Relaxed structures: AuCu2GaS4

The Cu and Au atoms of AuCu2GaS4 were arranged in different patterns on the sites that they share. All patterns used one cell of 16 atoms with 6 of these sites, and the atoms and the lattice relaxed.

AuCu2GaS4 (Fmm2), relaxed in r2SCAN (VASP):
{"group": "Fmm2", "cell": {"a": 7.643, "b": 7.645, "c": 10.457}, "sites": [["Au", "4a", 0, 0, 0.9999], ["Cu", "8b", 0.25, 0.25, 0.25], ["Ga", "4a", 0, 0, 0.5], ["S", "8c", 0, 0.2374, 0.6329], ["S", "8d", 0.2374, 0, 0.3672]]}

AuCu2GaS4 (Fmm2), relaxed in PBEsol (VASP):
{"group": "Fmm2", "cell": {"a": 7.563, "b": 7.563, "c": 10.458}, "sites": [["Au", "4a", 0, 0, 0], ["Cu", "8b", 0.25, 0.25, 0.2499], ["Ga", "4a", 0, 0, 0.4999], ["S", "8c", 0, 0.2393, 0.6338], ["S", "8d", 0.2396, 0, 0.3664]]}

AuCu2GaS4 (C2), relaxed in r2SCAN (VASP):
{"group": "C2", "cell": {"a": 7.475, "b": 10.922, "c": 5.281, "beta": 134.95}, "sites": [["Au", "2b", 0, 0.7504, 0.5], ["Cu", "2a", 0, 0.9998, 0], ["Cu", "2b", 0, 0.2499, 0.5], ["Ga", "2a", 0, 0.5003, 0], ["S", "4c", 0.233, 0.1193, 0.4949], ["S", "4c", 0.2373, 0.3806, 0.9704]]}

AuCu2GaS4 (C2), relaxed in PBEsol (VASP):
{"group": "C2", "cell": {"a": 7.411, "b": 10.861, "c": 5.242, "beta": 134.92}, "sites": [["Au", "2b", 0, 0.7504, 0.5], ["Cu", "2a", 0, 0.0001, 0], ["Cu", "2b", 0, 0.25, 0.5], ["Ga", "2a", 0, 0.5001, 0], ["S", "4c", 0.2315, 0.12, 0.4917], ["S", "4c", 0.2394, 0.3797, 0.9709]]}

AuCu2GaS4 (Ama2), relaxed in PBEsol (VASP):
{"group": "Ama2", "cell": {"a": 7.413, "b": 7.426, "c": 10.868}, "sites": [["Au", "4a", 0, 0, 0.9982], ["Cu", "4a", 0, 0, 0.5011], ["Cu", "4b", 0.25, 0.2391, 0.7514], ["Ga", "4b", 0.25, 0.2516, 0.2489], ["S", "4b", 0.25, 0.4876, 0.637], ["S", "4b", 0.25, 0.4985, 0.1232], ["S", "8c", 0.0028, 0.264, 0.87]]}

AuCu2GaS4 (P1), relaxed in PBEsol (VASP):
16
Lattice="-2.6379 2.6426 5.2971 2.6706 -2.6602 5.3227 5.3091 5.3035 0.0078" pbc="T T T"
Ga 2.621 2.612 0.023
S 3.918 4.071 1.241
S 1.312 1.291 1.365
Cu -0.002 2.607 2.661
Au 5.295 2.702 2.662
Cu 2.707 5.311 2.68
S 1.268 4.035 3.866
S 1.453 -1.296 4.048
S 3.942 1.194 3.956
S -1.307 1.318 3.982
Ga 0.052 0.028 5.29
Cu -2.596 2.645 5.3
Au 2.63 2.679 5.316
S 4.146 3.954 6.67
S 1.312 1.253 6.751
Cu -0.008 2.616 7.931
